Relaxed structures: W4STe7

In W4STe7, one Te atom in 14 (site 6 of 7) was replaced by As, Se or Sb. All runs used one cell of 24 atoms, in which the atoms and the lattice relaxed.

As substituting for Te (site 6 of 7) in W4STe7 (Pm), 1 in 14, spin-polarized, relaxed in r2SCAN+rVV10:
24
Lattice="6.0291 -3.4787 0.0048 -6.0291 -3.4787 -0.0048 -0.0119 -3.4787 -13.9681" pbc="T T T"
Te -4.057 -6.957 -12.304
Te -1.004 -8.701 -12.158
Te -1.004 -5.214 -12.158
As 1.986 -6.957 -12.144
W 1.122 -8.634 -10.404
W -2.131 -6.957 -10.402
W 3.835 -6.957 -10.4
W 1.122 -5.281 -10.404
S 1.981 -3.479 -8.975
S 1.987 -6.957 -8.884
Te -1.006 -5.215 -8.639
Te 5.023 -5.221 -8.634
Te -2.013 -6.957 -5.332
Te -5.011 -5.218 -5.341
Te 1.018 -5.219 -5.337
Te -2.013 -3.479 -5.323
W -0.995 -5.224 -3.515
W -4.025 -3.479 -3.506
W 2.01 -3.479 -3.505
W -0.995 -1.734 -3.515
Te 1.005 -5.213 -1.68
Te -2.003 -3.479 -1.697
Te 4.02 -3.479 -1.68
Te 1.005 -1.745 -1.68

As substituting for Te (site 6 of 7) in W4STe7 (Pm), 1 in 14, spin-polarized, relaxed in rVV10:
24
Lattice="6.1251 -3.5349 0.0046 -6.1251 -3.5349 -0.0046 -0.0117 -3.5349 -14.0185" pbc="T T T"
Te -4.122 -7.07 -12.373
Te -1.02 -8.84 -12.214
As 2.017 -7.07 -12.216
Te -1.02 -5.3 -12.214
W 1.149 -8.776 -10.435
W -2.177 -7.07 -10.43
W 3.889 -7.07 -10.433
W 1.149 -5.364 -10.435
S 2.011 -3.535 -8.982
S 2.017 -7.07 -8.894
Te -1.02 -5.299 -8.647
Te 5.106 -5.306 -8.642
Te -2.046 -7.07 -5.381
Te -5.089 -5.302 -5.392
Te 1.036 -5.303 -5.387
Te -2.046 -3.535 -5.369
W -1.008 -5.31 -3.532
W -4.092 -3.535 -3.521
W 2.042 -3.535 -3.521
W -1.008 -1.76 -3.532
Te 1.022 -5.296 -1.663
Te -2.034 -3.535 -1.684
Te 4.084 -3.535 -1.663
Te 1.022 -1.774 -1.663

Se substituting for Te (site 6 of 7) in W4STe7 (Pm), 1 in 14, relaxed in r2SCAN+rVV10:
24
Lattice="6.0138 -3.4733 0.0062 -6.0138 -3.4733 -0.0062 -0.0142 -3.4733 -14.0908" pbc="T T T"
Te -4.038 -6.947 -12.403
Te -1.008 -8.684 -12.281
Te -1.008 -5.209 -12.281
Se 1.976 -6.947 -12.183
W 1.077 -8.652 -10.509
W -2.101 -6.946 -10.502
W 3.88 -6.947 -10.501
W 1.077 -5.241 -10.509
S 1.971 -3.473 -9.068
S 1.981 -6.947 -9.015
Te -1.009 -5.204 -8.714
Te 5.004 -5.216 -8.708
Te -2.005 -6.946 -5.36
Te -4.998 -5.209 -5.371
Te 1.016 -5.211 -5.364
Te -2.007 -3.473 -5.353
W -0.993 -5.213 -3.538
W -4.013 -3.473 -3.531
W 2.005 -3.473 -3.531
W -0.993 -1.733 -3.538
Te 1.003 -5.205 -1.704
Te -1.999 -3.473 -1.718
Te 4.01 -3.473 -1.705
Te 1.003 -1.742 -1.704

Se substituting for Te (site 6 of 7) in W4STe7 (Pm), 1 in 14, relaxed in rVV10:
24
Lattice="6.111 -3.5299 0.0041 -6.111 -3.5299 -0.0041 -0.0095 -3.5299 -14.1209" pbc="T T T"
Te -4.1 -7.06 -12.454
Te -1.02 -8.825 -12.325
Te -1.02 -5.295 -12.325
Se 2.011 -7.06 -12.236
W 1.104 -8.793 -10.526
W -2.135 -7.06 -10.517
W 3.943 -7.06 -10.52
W 1.104 -5.326 -10.526
S 2.007 -3.53 -9.066
S 2.018 -7.06 -9.012
Te -1.019 -5.288 -8.703
Te 5.092 -5.301 -8.699
Te -2.039 -7.06 -5.401
Te -5.077 -5.294 -5.414
Te 1.034 -5.296 -5.41
Te -2.041 -3.53 -5.392
W -1.007 -5.3 -3.549
W -4.08 -3.53 -3.539
W 2.036 -3.53 -3.542
W -1.007 -1.76 -3.549
Te 1.02 -5.289 -1.682
Te -2.03 -3.53 -1.698
Te 4.075 -3.53 -1.685
Te 1.02 -1.771 -1.682

Sb substituting for Te (site 6 of 7) in W4STe7 (Pm), 1 in 14, relaxed in r2SCAN+rVV10:
24
Lattice="6.053 -3.4953 0.0063 -6.053 -3.4953 -0.0063 -0.0154 -3.4953 -13.9853" pbc="T T T"
Te -4.073 -6.991 -12.261
Sb 1.994 -6.991 -12.322
Te -1.012 -8.74 -12.12
Te -1.012 -5.241 -12.12
W -2.13 -6.991 -10.36
W 1.082 -8.724 -10.343
W 3.917 -6.991 -10.344
W 1.082 -5.257 -10.343
S 1.994 -3.495 -8.951
S 1.986 -6.991 -8.942
Te -1.021 -5.248 -8.588
Te 5.032 -5.238 -8.582
Te -2.022 -6.991 -5.356
Te -5.029 -5.244 -5.37
Te 1.024 -5.242 -5.364
Te -2.02 -3.495 -5.357
W -1 -5.244 -3.556
W -1 -1.747 -3.556
W -4.037 -3.495 -3.548
W 2.017 -3.495 -3.536
Te 1.006 -5.244 -1.724
Te -2.012 -3.495 -1.734
Te 4.043 -3.495 -1.724
Te 1.006 -1.746 -1.724

Sb substituting for Te (site 6 of 7) in W4STe7 (Pm), 1 in 14, relaxed in rVV10:
24
Lattice="6.1489 -3.5507 0.006 -6.1489 -3.5507 -0.006 -0.015 -3.5507 -14.0674" pbc="T T T"
Te -4.137 -7.101 -12.361
Sb 2.026 -7.101 -12.429
Te -1.028 -8.878 -12.212
Te -1.028 -5.325 -12.212
W 1.106 -8.861 -10.407
W -2.17 -7.101 -10.423
W 3.972 -7.101 -10.409
W 1.106 -5.342 -10.407
S 2.018 -7.101 -8.983
S 2.024 -3.551 -8.993
Te -1.035 -5.33 -8.624
Te 5.114 -5.322 -8.618
Te -2.055 -7.101 -5.402
Te -5.107 -5.327 -5.42
Te 1.041 -5.325 -5.414
Te -2.053 -3.551 -5.403
W -1.014 -5.327 -3.571
W -4.102 -3.551 -3.562
W 2.048 -3.551 -3.551
W -1.014 -1.774 -3.571
Te 1.022 -5.327 -1.705
Te -2.043 -3.551 -1.718
Te 4.108 -3.551 -1.707
Te 1.022 -1.774 -1.705
